Magnetic moments of Hf4MnSb (P4/mcc)

The starting structure is that of Hf4NiP (P4/mcc), with Ni replaced by Mn, and P replaced by Sb.

VASP relaxed the atoms and the lattice in PBE, with PBE PAW potentials (Mn_pv, Sb, Hf_pv), a 520 eV cutoff, Gaussian smearing of 0.1 eV and 4×4×5 k-points along the computed cell's own vectors. The spins are collinear and spin–orbit coupling is left out, so no moment has an orbital part. An atom's moment is the part within a sphere round it, so the atoms' moments needn't add up to the cell's.

Computing times, on virtual CPUs of a shared Intel Xeon server
Method | k-points | Work | Runs | Total CPU time
PBE (VASP) | 4×4×5 | 1 cell of 12 atoms, relaxed | 8 | 6.5 h
A total includes any relaxation, mostly from another method's geometry, and further runs for band edges, spin states, other properties or references, whose cells and meshes can differ.

The PBE formation energy is against the pure elements, each relaxed by the same method, and has no fitted corrections. In a test on known compounds, such values lay typically 0.05 eV per atom from measured enthalpies, and over 0.18 in one case of ten. It doesn't show whether the crystal is stable against other compounds.

Property | Method and value
Net spin moment of the 12-atom cell | PBE gives 0.00 μB
Formation energy | PBE gives −0.260 eV/atom
Volume | PBE gives 20.98 Å³ per atom

In PBE the state given has no atom with a moment of 0.1 μB or more, and no gap or one of under 0.1 eV. Its spins started with sizes of 4 μB on Mn. The crystal was first relaxed from a start with parallel spins, and two other patterns of signs were then tried at that geometry. Both ended with much the same moments as the first. An order that wasn't tried may lie lower. The relaxation kept the symmetry of the atoms and their starting spins. Any distortions of under 0.02 Å were then averaged out.

The crystal is tetragonal, P4/mcc (No. 124), with a = 6.546 Å, c = 5.877 Å. These and the sites are of the conventional cell, and the computed one has 12 atoms.

Element | Site | Position | Spin moment in PBE (μB)
Mn | 2a | 0, 0, 1/4 | 0.00
Sb | 2c | 1/2, 1/2, 1/4 | 0.00
Hf | 8m | 0.1450, 0.3034, 0 | 0.00